Relaxed structures: LiLa2FeO6

In LiLa2FeO6, one Fe atom in 4 was replaced by Ru, Rh or Ir. All runs used one cell of 40 atoms, in which the atoms and the lattice relaxed.

LiLa2FeO6 (R-3), spin-polarized, not the ground state, relaxed in r2SCAN:
{"group": "R-3", "cell": {"a": 5.447, "c": 13.092}, "sites": [["Fe", "3b", 0, 0, 0.5], ["La", "6c", 0, 0, 0.2498], ["Li", "3a", 0, 0, 0], ["O", "18f", 0.0183, 0.5571, 0.247]]}

LiLa2FeO6 (R-3), spin-polarized, not the ground state, relaxed in r2SCANh:
{"group": "R-3", "cell": {"a": 5.434, "c": 13.073}, "sites": [["Fe", "3b", 0, 0, 0.5], ["La", "6c", 0, 0, 0.2498], ["Li", "3a", 0, 0, 0], ["O", "18f", 0.0187, 0.5562, 0.2468]]}

Ru substituting for Fe in LiLa2FeO6 (R-3), 1 in 4, spin-polarized, not the ground state, relaxed in r2SCAN:
{"group": "R-3", "cell": {"a": 10.967, "c": 13.172}, "sites": [["Fe", "9d", 0, 0.5, 0.5], ["La", "6c", 0, 0, 0.2509], ["La", "18f", 0.0076, 0.5037, 0.7507], ["Li", "3a", 0, 0, 0], ["Li", "9e", 0, 0.5, 0], ["O", "18f", 0.0034, 0.7244, 0.7615], ["O", "18f", 0.0174, 0.2314, 0.7469], ["O", "18f", 0.0458, 0.1626, 0.4163], ["O", "18f", 0.0716, 0.896, 0.9141], ["Ru", "3b", 0, 0, 0.5]]}

Ru substituting for Fe in LiLa2FeO6 (R-3), 1 in 4, spin-polarized, not the ground state, relaxed in PBEsol:
{"group": "R-3", "cell": {"a": 10.893, "c": 13.053}, "sites": [["Fe", "9d", 0, 0.5, 0.5], ["La", "6c", 0, 0, 0.2516], ["La", "18f", 0.0092, 0.5051, 0.7509], ["Li", "3a", 0, 0, 0], ["Li", "9e", 0, 0.5, 0], ["O", "18f", 0.0013, 0.7229, 0.7627], ["O", "18f", 0.018, 0.2311, 0.7452], ["O", "18f", 0.0437, 0.1626, 0.4157], ["O", "18f", 0.0728, 0.898, 0.9145], ["Ru", "3b", 0, 0, 0.5]]}

Ru substituting for Fe in LiLa2FeO6 (R-3), 1 in 4, spin-polarized, not the ground state, relaxed in r2SCAN+rVV10:
{"group": "R-3", "cell": {"a": 10.916, "c": 13.122}, "sites": [["Fe", "9d", 0, 0.5, 0.5], ["La", "6c", 0, 0, 0.2505], ["La", "18f", 0.0071, 0.5034, 0.7506], ["Li", "3a", 0, 0, 0], ["Li", "9e", 0, 0.5, 0], ["O", "18f", 0.0032, 0.7257, 0.7609], ["O", "18f", 0.0167, 0.2326, 0.7467], ["O", "18f", 0.048, 0.1635, 0.4162], ["O", "18f", 0.0724, 0.8975, 0.914], ["Ru", "3b", 0, 0, 0.5]]}

Ru substituting for Fe in LiLa2FeO6 (R-3), 1 in 4, spin-polarized, not the ground state, relaxed in r2SCANh:
{"group": "R-3", "cell": {"a": 10.944, "c": 13.148}, "sites": [["Fe", "9d", 0, 0.5, 0.5], ["La", "6c", 0, 0, 0.2506], ["La", "18f", 0.0069, 0.5032, 0.7506], ["Li", "3a", 0, 0, 0], ["Li", "9e", 0, 0.5, 0], ["O", "18f", 0.0042, 0.7251, 0.7611], ["O", "18f", 0.0173, 0.2318, 0.7474], ["O", "18f", 0.0467, 0.1623, 0.4165], ["O", "18f", 0.0714, 0.8955, 0.9138], ["Ru", "3b", 0, 0, 0.5]]}

Ru substituting for Fe in LiLa2FeO6 (R-3), 1 in 4, spin-polarized, not the ground state, relaxed in HSE06:
{"group": "R-3", "cell": {"a": 10.964, "c": 13.137}, "sites": [["Fe", "9d", 0, 0.5, 0.5], ["La", "6c", 0, 0, 0.2512], ["La", "18f", 0.0072, 0.5032, 0.7505], ["Li", "3a", 0, 0, 0], ["Li", "9e", 0, 0.5, 0], ["O", "18f", 0.0045, 0.723, 0.7617], ["O", "18f", 0.0182, 0.2301, 0.7473], ["O", "18f", 0.0441, 0.161, 0.4166], ["O", "18f", 0.07, 0.8934, 0.914], ["Ru", "3b", 0, 0, 0.5]]}

Rh substituting for Fe in LiLa2FeO6 (R-3), 1 in 4, spin-polarized, not the ground state, relaxed in r2SCAN:
{"group": "R-3", "cell": {"a": 10.97, "c": 13.132}, "sites": [["Fe", "9d", 0, 0.5, 0.5], ["La", "6c", 0, 0, 0.2518], ["La", "18f", 0.007, 0.5034, 0.7511], ["Li", "3a", 0, 0, 0], ["Li", "9e", 0, 0.5, 0], ["O", "18f", 0.0044, 0.7249, 0.7601], ["O", "18f", 0.0167, 0.2311, 0.7473], ["O", "18f", 0.0477, 0.1645, 0.4175], ["O", "18f", 0.0705, 0.8949, 0.9138], ["Rh", "3b", 0, 0, 0.5]]}

Rh substituting for Fe in LiLa2FeO6 (R-3), 1 in 4, spin-polarized, not the ground state, relaxed in PBEsol:
{"group": "R-3", "cell": {"a": 10.889, "c": 13.022}, "sites": [["Fe", "9d", 0, 0.5, 0.5], ["La", "6c", 0, 0, 0.2519], ["La", "18f", 0.0089, 0.5052, 0.7512], ["Li", "3a", 0, 0, 0], ["Li", "9e", 0, 0.5, 0], ["O", "18f", 0.0021, 0.724, 0.7614], ["O", "18f", 0.0168, 0.2311, 0.7458], ["O", "18f", 0.0447, 0.1634, 0.416], ["O", "18f", 0.0722, 0.8973, 0.9144], ["Rh", "3b", 0, 0, 0.5]]}

Rh substituting for Fe in LiLa2FeO6 (R-3), 1 in 4, spin-polarized, not the ground state, relaxed in r2SCAN+rVV10:
{"group": "R-3", "cell": {"a": 10.917, "c": 13.086}, "sites": [["Fe", "9d", 0, 0.5, 0.5], ["La", "6c", 0, 0, 0.2516], ["La", "18f", 0.0069, 0.5035, 0.751], ["Li", "3a", 0, 0, 0], ["Li", "9e", 0, 0.5, 0], ["O", "18f", 0.004, 0.7263, 0.7597], ["O", "18f", 0.016, 0.2323, 0.7472], ["O", "18f", 0.0494, 0.1652, 0.4173], ["O", "18f", 0.0715, 0.8967, 0.9138], ["Rh", "3b", 0, 0, 0.5]]}

Rh substituting for Fe in LiLa2FeO6 (R-3), 1 in 4, spin-polarized, not the ground state, relaxed in r2SCANh:
{"group": "R-3", "cell": {"a": 10.947, "c": 13.108}, "sites": [["Fe", "9d", 0, 0.5, 0.5], ["La", "6c", 0, 0, 0.2515], ["La", "18f", 0.0063, 0.5029, 0.751], ["Li", "3a", 0, 0, 0], ["Li", "9e", 0, 0.5, 0], ["O", "18f", 0.0053, 0.7256, 0.7597], ["O", "18f", 0.0166, 0.2314, 0.7479], ["O", "18f", 0.0486, 0.1642, 0.4178], ["O", "18f", 0.07, 0.8942, 0.9136], ["Rh", "3b", 0, 0, 0.5]]}

Rh substituting for Fe in LiLa2FeO6 (R-3), 1 in 4, spin-polarized, not the ground state, relaxed in HSE06:
{"group": "R-3", "cell": {"a": 10.968, "c": 13.096}, "sites": [["Fe", "9d", 0, 0.5, 0.5], ["La", "6c", 0, 0, 0.2517], ["La", "18f", 0.0062, 0.5026, 0.7509], ["Li", "3a", 0, 0, 0], ["Li", "9e", 0, 0.5, 0], ["O", "18f", 0.0058, 0.7236, 0.76], ["O", "18f", 0.0174, 0.2296, 0.7478], ["O", "18f", 0.0461, 0.1629, 0.4179], ["O", "18f", 0.0683, 0.8917, 0.9137], ["Rh", "3b", 0, 0, 0.5]]}

Ir substituting for Fe in LiLa2FeO6 (R-3), 1 in 4, spin-polarized, not the ground state, relaxed in r2SCAN:
{"group": "R-3", "cell": {"a": 10.985, "c": 13.142}, "sites": [["Fe", "9d", 0, 0.5, 0.5], ["Ir", "3b", 0, 0, 0.5], ["La", "6c", 0, 0, 0.2519], ["La", "18f", 0.0093, 0.5052, 0.751], ["Li", "3a", 0, 0, 0], ["Li", "9e", 0, 0.5, 0], ["O", "18f", 0.0035, 0.7243, 0.7615], ["O", "18f", 0.0179, 0.2313, 0.7462], ["O", "18f", 0.0461, 0.1649, 0.4177], ["O", "18f", 0.0721, 0.8967, 0.9139]]}

Ir substituting for Fe in LiLa2FeO6 (R-3), 1 in 4, spin-polarized, not the ground state, relaxed in PBEsol:
{"group": "R-3", "cell": {"a": 10.892, "c": 13.061}, "sites": [["Fe", "9d", 0, 0.5, 0.5], ["Ir", "3b", 0, 0, 0.5], ["La", "6c", 0, 0, 0.25], ["La", "18f", 0.0122, 0.508, 0.7506], ["Li", "3a", 0, 0, 0], ["Li", "9e", 0, 0.5, 0], ["O", "18f", 0.0001, 0.7232, 0.7633], ["O", "18f", 0.0181, 0.2315, 0.7446], ["O", "18f", 0.0429, 0.1625, 0.4162], ["O", "18f", 0.0746, 0.9002, 0.9147]]}

Ir substituting for Fe in LiLa2FeO6 (R-3), 1 in 4, spin-polarized, not the ground state, relaxed in r2SCAN+rVV10:
{"group": "R-3", "cell": {"a": 10.932, "c": 13.095}, "sites": [["Fe", "9d", 0, 0.5, 0.5], ["Ir", "3b", 0, 0, 0.5], ["La", "6c", 0, 0, 0.2515], ["La", "18f", 0.0092, 0.5052, 0.751], ["Li", "3a", 0, 0, 0], ["Li", "9e", 0, 0.5, 0], ["O", "18f", 0.0031, 0.7256, 0.7609], ["O", "18f", 0.017, 0.2324, 0.7463], ["O", "18f", 0.0479, 0.1656, 0.4175], ["O", "18f", 0.0729, 0.8983, 0.9139]]}

Ir substituting for Fe in LiLa2FeO6 (R-3), 1 in 4, spin-polarized, not the ground state, relaxed in r2SCANh:
{"group": "R-3", "cell": {"a": 10.97, "c": 13.111}, "sites": [["Fe", "9d", 0, 0.5, 0.5], ["Ir", "3b", 0, 0, 0.5], ["La", "6c", 0, 0, 0.2525], ["La", "18f", 0.0085, 0.5043, 0.7512], ["Li", "3a", 0, 0, 0], ["Li", "9e", 0, 0.5, 0], ["O", "18f", 0.0046, 0.7247, 0.761], ["O", "18f", 0.018, 0.2314, 0.7468], ["O", "18f", 0.0471, 0.1654, 0.4181], ["O", "18f", 0.0714, 0.8957, 0.9136]]}

Ir substituting for Fe in LiLa2FeO6 (R-3), 1 in 4, spin-polarized, not the ground state, relaxed in HSE06:
{"group": "R-3", "cell": {"a": 10.989, "c": 13.104}, "sites": [["Fe", "9d", 0, 0.5, 0.5], ["Ir", "3b", 0, 0, 0.5], ["La", "6c", 0, 0, 0.253], ["La", "18f", 0.0085, 0.5042, 0.7511], ["Li", "3a", 0, 0, 0], ["Li", "9e", 0, 0.5, 0], ["O", "18f", 0.005, 0.7229, 0.7615], ["O", "18f", 0.0188, 0.2297, 0.7468], ["O", "18f", 0.0447, 0.1643, 0.418], ["O", "18f", 0.0699, 0.8933, 0.9138]]}
